Crystal record: LiPbP (P42/mmc)

This crystal was modelled from LiPbN (P42/mmc; itself made from LiSrN by substitution) by replacing N by P.

The geometry is from PBEsol (VASP, 520 eV cutoff) under symmetry constraints. Values from the machine-learned potential PET-MAD-S 1.6 and r2SCAN (our DFT code) follow a separate relaxation.

Computing times, on virtual CPUs of a shared Intel Xeon (Granite Rapids) server
Method | k-points | One run
PBEsol (VASP) | 8×8×5 | not given
r2SCAN (our DFT code) | 8×8×5 | 18 s on 1 CPU
PET-MAD-S 1.6 | n/a | under 1 s on 1 CPU
One run is the wall time to compute the 6-atom cell from scratch, at fixed geometry with those k-points, plus any analysis of its bands, orbitals and charges, which differs between methods.

The cell's proportions changed by 22% as it relaxed. A machine-learned potential finds that this structure, once disturbed, distorts and gains at least 96 meV per atom. The density of states is a broadened average over interpolated bands, and can be 20% or more from the value at the Fermi level itself. The formation energy's elemental references include orthorhombic P.

The crystal is tetragonal (P42/mmc). Its primitive cell in extended XYZ format, in Å:
6
Lattice="4.6975 0 0 0 4.6975 0 0 0 6.8664" pbc="T T T"
Li 2.349 2.349 3.433
Li 2.349 2.349 0
P 0 2.349 0
P 2.349 0 3.433
Pb 0 0 5.15
Pb 0 0 1.717

Formation energy (eV/atom): PBEsol gives −0.126, PET-MAD-S 1.6 gives −0.192, r2SCAN gives −0.204
Volume per atom (Å³): PBEsol gives 25.25, PET-MAD-S 1.6 gives 26.17, r2SCAN gives 26.15
Bulk modulus (GPa): PET-MAD-S 1.6 gives 38
Density of states at E_F (states/eV per atom): PBEsol gives 0.20, r2SCAN gives 0.16
Shear modulus (GPa): PET-MAD-S 1.6 gives 6
Highest phonon at Γ (cm⁻¹): PET-MAD-S 1.6 gives 590, r2SCAN gives 589

It has no band gap in PBEsol, and the states at the Fermi level are mainly Pb p and P p.

At 0 K, PBEsol in our DFT code finds it unstable, with imaginary vibration at the zone centre (down to 138i cm⁻¹).